Relaxed structures from a DFT study of 3C-SiC (F-43m) with Sn on 6.25% of the C sites (3.0×10²¹ cm⁻³); periodic array of neutral dopants, at the undoped r2SCAN lattice

They can include metastable forms, forms that only their symmetry keeps from distorting, and reference structures, such as a clean host or a free molecule. Many lattices were held, and may come from another functional.

A doped cell (SnSi16C15), relaxed in r2SCAN on the undoped crystal's lattice:
{"group": "I-43m", "cell": {"a": 8.713}, "sites": [["C", "6b", 0, 0, 0.5], ["C", "24g", 0.0001, 0.2575, 0.2575], ["Si", "8c", 0.1504, 0.1504, 0.8496], ["Si", "24g", 0.1215, 0.1215, 0.376], ["Sn", "2a", 0, 0, 0]]}
